Relaxed structures: Hf3S3Se2Te

One point defect at a time was put into Hf3S3Se2Te: S-on-Te antisite; Se-on-Te antisite; Hf vacancy (next to 3 S). The perfect cell has 36 atoms. Its lattice was held, and the atoms relaxed.

A neutral S-on-Te antisite in Hf3S3Se2Te (P3m1), 36-atom cell, relaxed in r2SCAN+D3(BJ):
{"group": "P3m1", "cell": {"a": 7.44, "c": 18.477}, "sites": [["Hf", "1c", "2/3", "1/3", 0.0191], ["Hf", "1c", "2/3", "1/3", 0.331], ["Hf", "1c", "2/3", "1/3", 0.6587], ["Hf", "3d", 0.1634, 0.3269, 0.0187], ["Hf", "3d", 0.1666, 0.3333, 0.6577], ["Hf", "3d", 0.1667, 0.3334, 0.331], ["S", "1a", 0, 0, 0.2554], ["S", "1a", 0, 0, 0.9421], ["S", "1b", "1/3", "2/3", 0.0898], ["S", "1b", "1/3", "2/3", 0.4066], ["S", "3d", 0, 0.5, 0.2555], ["S", "3d", 0.3333, 0.1666, 0.4066], ["S", "3d", 0.3366, 0.1683, 0.092], ["Se", "1a", 0, 0, 0.5727], ["Se", "1b", "1/3", "2/3", 0.7427], ["Se", "3d", 0.3321, 0.1661, 0.7433], ["Se", "3d", 0.5004, 0.0008, 0.5731], ["Te", "3d", 0.0008, 0.5004, 0.9161]]}

A neutral S-on-Te antisite in Hf3S3Se2Te (P3m1), 36-atom cell, relaxed in rVV10:
{"group": "P3m1", "cell": {"a": 7.52, "c": 18.434}, "sites": [["Hf", "1a", 0, 0, 0.0202], ["Hf", "1a", 0, 0, 0.3309], ["Hf", "1a", 0, 0, 0.6586], ["Hf", "3d", 0.0001, 0.5, 0.6573], ["Hf", "3d", 0.0067, 0.5034, 0.0195], ["Hf", "3d", 0.5, 0.0001, 0.331], ["S", "1b", "1/3", "2/3", 0.2542], ["S", "1b", "1/3", "2/3", 0.9413], ["S", "1c", "2/3", "1/3", 0.0911], ["S", "1c", "2/3", "1/3", 0.4077], ["S", "3d", 0.165, 0.33, 0.0938], ["S", "3d", 0.1667, 0.3334, 0.4077], ["S", "3d", 0.3334, 0.1667, 0.2542], ["Se", "1b", "1/3", "2/3", 0.5703], ["Se", "1c", "2/3", "1/3", 0.7442], ["Se", "3d", 0.1675, 0.3349, 0.745], ["Se", "3d", 0.3323, 0.1662, 0.5709], ["Te", "3d", 0.3341, 0.167, 0.9144]]}

A neutral Se-on-Te antisite in Hf3S3Se2Te (P3m1), 36-atom cell, relaxed in r2SCAN+D3(BJ):
{"group": "P3m1", "cell": {"a": 7.44, "c": 18.477}, "sites": [["Hf", "1c", "2/3", "1/3", 0.0196], ["Hf", "1c", "2/3", "1/3", 0.3313], ["Hf", "1c", "2/3", "1/3", 0.6588], ["Hf", "3d", 0.1647, 0.3295, 0.0193], ["Hf", "3d", 0.1666, 0.3333, 0.658], ["Hf", "3d", 0.1667, 0.3334, 0.3313], ["S", "1a", 0, 0, 0.2557], ["S", "1b", "1/3", "2/3", 0.0905], ["S", "1b", "1/3", "2/3", 0.4068], ["S", "3d", 0, 0.5, 0.2557], ["S", "3d", 0.3333, 0.1667, 0.4068], ["S", "3d", 0.3352, 0.1676, 0.0919], ["Se", "1a", 0, 0, 0.573], ["Se", "1a", 0, 0, 0.9322], ["Se", "1b", "1/3", "2/3", 0.743], ["Se", "3d", 0.3324, 0.1662, 0.7435], ["Se", "3d", 0.5003, 0.0006, 0.5733], ["Te", "3d", 0.0007, 0.5003, 0.9165]]}

A neutral Se-on-Te antisite in Hf3S3Se2Te (P3m1), 36-atom cell, relaxed in rVV10:
{"group": "P3m1", "cell": {"a": 7.52, "c": 18.434}, "sites": [["Hf", "1c", "2/3", "1/3", 0.0207], ["Hf", "1c", "2/3", "1/3", 0.3312], ["Hf", "1c", "2/3", "1/3", 0.6586], ["Hf", "3d", 0.1647, 0.3293, 0.0202], ["Hf", "3d", 0.1666, 0.3333, 0.6575], ["Hf", "3d", 0.1667, 0.3334, 0.3312], ["S", "1a", 0, 0, 0.2544], ["S", "1b", "1/3", "2/3", 0.092], ["S", "1b", "1/3", "2/3", 0.408], ["S", "3d", 0.0001, 0.5, 0.2544], ["S", "3d", 0.3333, 0.1667, 0.4079], ["S", "3d", 0.335, 0.1675, 0.0937], ["Se", "1a", 0, 0, 0.5706], ["Se", "1a", 0, 0, 0.9306], ["Se", "1b", "1/3", "2/3", 0.7446], ["Se", "3d", 0.332, 0.166, 0.7452], ["Se", "3d", 0.5004, 0.0008, 0.5711], ["Te", "3d", 0.0005, 0.5003, 0.915]]}

A neutral Hf vacancy (next to 3 S) in Hf3S3Se2Te (P3m1), 36-atom cell, relaxed in r2SCAN+D3(BJ):
{"group": "P3m1", "cell": {"a": 7.44, "c": 18.477}, "sites": [["Hf", "1a", 0, 0, 0.3312], ["Hf", "1a", 0, 0, 0.6539], ["Hf", "3d", 0.0003, 0.5001, 0.3314], ["Hf", "3d", 0.0004, 0.5002, 0.6527], ["Hf", "3d", 0.0113, 0.5057, 0.0357], ["S", "1b", "1/3", "2/3", 0.2564], ["S", "1c", "2/3", "1/3", 0.1], ["S", "1c", "2/3", "1/3", 0.4071], ["S", "3d", 0.162, 0.324, 0.0931], ["S", "3d", 0.1666, 0.3332, 0.4071], ["S", "3d", 0.3332, 0.1666, 0.2564], ["Se", "1b", "1/3", "2/3", 0.5681], ["Se", "1c", "2/3", "1/3", 0.7364], ["Se", "3d", 0.1671, 0.3341, 0.7387], ["Se", "3d", 0.3322, 0.1661, 0.5686], ["Te", "1b", "1/3", "2/3", 0.9234], ["Te", "3d", 0.3959, 0.1979, 0.9167]]}

A neutral Hf vacancy (next to 3 S) in Hf3S3Se2Te (P3m1), 36-atom cell, relaxed in rVV10:
{"group": "P3m1", "cell": {"a": 7.52, "c": 18.434}, "sites": [["Hf", "1a", 0, 0, 0.331], ["Hf", "1a", 0, 0, 0.6542], ["Hf", "3d", 0.0003, 0.5002, 0.6525], ["Hf", "3d", 0.0004, 0.5002, 0.3313], ["Hf", "3d", 0.0108, 0.5054, 0.0363], ["S", "1b", "1/3", "2/3", 0.2553], ["S", "1c", "2/3", "1/3", 0.1014], ["S", "1c", "2/3", "1/3", 0.4081], ["S", "3d", 0.1629, 0.3259, 0.0951], ["S", "3d", 0.1665, 0.333, 0.4081], ["S", "3d", 0.3333, 0.1666, 0.2552], ["Se", "1b", "1/3", "2/3", 0.566], ["Se", "1c", "2/3", "1/3", 0.7379], ["Se", "3d", 0.1672, 0.3343, 0.7408], ["Se", "3d", 0.3318, 0.1659, 0.5666], ["Te", "1b", "1/3", "2/3", 0.9207], ["Te", "3d", 0.386, 0.193, 0.915]]}
